Relaxed structures: BaCu2Si

In BaCu2Si, every Cu atom was replaced by Ni, Zn or Rh. Each began in the structure of BaCu2Si, and the atoms and the lattice relaxed within its symmetry.

BaCu2Si (R-3m), relaxed in LDA (VASP):
{"group": "R-3m", "cell": {"a": 4.094, "c": 16.543}, "sites": [["Ba", "3a", 0, 0, 0], ["Cu", "6c", 0, 0, 0.1873], ["Si", "3b", 0, 0, 0.5]]}

BaCu2Si (R-3m), relaxed in SCAN+rVV10 (VASP):
{"group": "R-3m", "cell": {"a": 4.134, "c": 16.799}, "sites": [["Ba", "3a", 0, 0, 0], ["Cu", "6c", 0, 0, 0.1868], ["Si", "3b", 0, 0, 0.5]]}

BaCu2Si (R-3m), relaxed in HSE06 (our DFT code):
{"group": "R-3m", "cell": {"a": 4.231, "c": 16.777}, "sites": [["Ba", "3a", 0, 0, 0], ["Cu", "6c", 0, 0, 0.1856], ["Si", "3b", 0, 0, 0.5]]}

BaNi2Si (R-3m), relaxed in LDA (VASP):
{"group": "R-3m", "cell": {"a": 3.974, "c": 16.29}, "sites": [["Ba", "3a", 0, 0, 0], ["Ni", "6c", 0, 0, 0.1888], ["Si", "3b", 0, 0, 0.5]]}

BaNi2Si (R-3m), relaxed in HSE06 (our DFT code):
{"group": "R-3m", "cell": {"a": 4.054, "c": 16.46}, "sites": [["Ba", "3a", 0, 0, 0], ["Ni", "6c", 0, 0, 0.1874], ["Si", "3b", 0, 0, 0.5]]}

BaZn2Si (R-3m), relaxed in PBEsol (our DFT code):
{"group": "R-3m", "cell": {"a": 4.248, "c": 17.396}, "sites": [["Ba", "3a", 0, 0, 0], ["Si", "3b", 0, 0, 0.5], ["Zn", "6c", 0, 0, 0.2056]]}

BaZn2Si (R-3m), relaxed in LDA (VASP):
{"group": "R-3m", "cell": {"a": 4.202, "c": 17.177}, "sites": [["Ba", "3a", 0, 0, 0], ["Si", "3b", 0, 0, 0.5], ["Zn", "6c", 0, 0, 0.2059]]}

BaZn2Si (R-3m), relaxed in r2SCAN+rVV10 (our DFT code):
{"group": "R-3m", "cell": {"a": 4.254, "c": 17.706}, "sites": [["Ba", "3a", 0, 0, 0], ["Si", "3b", 0, 0, 0.5], ["Zn", "6c", 0, 0, 0.2051]]}

BaZn2Si (R-3m), relaxed in HSE06 (our DFT code):
{"group": "R-3m", "cell": {"a": 4.327, "c": 17.801}, "sites": [["Ba", "3a", 0, 0, 0], ["Si", "3b", 0, 0, 0.5], ["Zn", "6c", 0, 0, 0.2059]]}

BaRh2Si (R-3m), relaxed in PBEsol (our DFT code) (doubtful: two programs disagree under PBEsol):
{"group": "R-3m", "cell": {"a": 4.086, "c": 17.114}, "sites": [["Ba", "3a", 0, 0, 0], ["Rh", "6c", 0, 0, 0.2026], ["Si", "3b", 0, 0, 0.5]]}

BaRh2Si (R-3m), relaxed in LDA (VASP):
{"group": "R-3m", "cell": {"a": 4.055, "c": 16.912}, "sites": [["Ba", "3a", 0, 0, 0], ["Rh", "6c", 0, 0, 0.2035], ["Si", "3b", 0, 0, 0.5]]}

BaRh2Si (R-3m), relaxed in SCAN+rVV10 (VASP):
{"group": "R-3m", "cell": {"a": 4.08, "c": 17.391}, "sites": [["Ba", "3a", 0, 0, 0], ["Rh", "6c", 0, 0, 0.2014], ["Si", "3b", 0, 0, 0.5]]}

BaRh2Si (R-3m), relaxed in r2SCAN+rVV10 (our DFT code):
{"group": "R-3m", "cell": {"a": 4.103, "c": 17.276}, "sites": [["Ba", "3a", 0, 0, 0], ["Rh", "6c", 0, 0, 0.2018], ["Si", "3b", 0, 0, 0.5]]}

BaRh2Si (R-3m), relaxed in HSE06 (our DFT code):
{"group": "R-3m", "cell": {"a": 4.104, "c": 17.397}, "sites": [["Ba", "3a", 0, 0, 0], ["Rh", "6c", 0, 0, 0.2013], ["Si", "3b", 0, 0, 0.5]]}

BaZn2Si (R-3m), held on the lattice of BaCu2Si, relaxed in r2SCAN (our DFT code):
{"group": "R-3m", "cell": {"a": 4.167, "c": 16.93}, "sites": [["Ba", "3a", 0, 0, 0], ["Si", "3b", 0, 0, 0.5], ["Zn", "6c", 0, 0, 0.2058]]}

BaZn2Si (R-3m), held on the lattice of BaCu2Si, relaxed in PBEsol (our DFT code):
{"group": "R-3m", "cell": {"a": 4.132, "c": 16.717}, "sites": [["Ba", "3a", 0, 0, 0], ["Si", "3b", 0, 0, 0.5], ["Zn", "6c", 0, 0, 0.2069]]}

BaZn2Si (R-3m), held on the lattice of BaCu2Si, relaxed in LDA (VASP):
{"group": "R-3m", "cell": {"a": 4.094, "c": 16.542}, "sites": [["Ba", "3a", 0, 0, 0], ["Si", "3b", 0, 0, 0.5], ["Zn", "6c", 0, 0, 0.2073]]}

BaZn2Si (R-3m), held on the lattice of BaCu2Si, relaxed in r2SCAN+rVV10 (our DFT code):
{"group": "R-3m", "cell": {"a": 4.151, "c": 16.819}, "sites": [["Ba", "3a", 0, 0, 0], ["Si", "3b", 0, 0, 0.5], ["Zn", "6c", 0, 0, 0.2061]]}

BaZn2Si (R-3m), held on the lattice of BaCu2Si, relaxed in HSE06 (our DFT code):
{"group": "R-3m", "cell": {"a": 4.231, "c": 16.776}, "sites": [["Ba", "3a", 0, 0, 0], ["Si", "3b", 0, 0, 0.5], ["Zn", "6c", 0, 0, 0.2072]]}
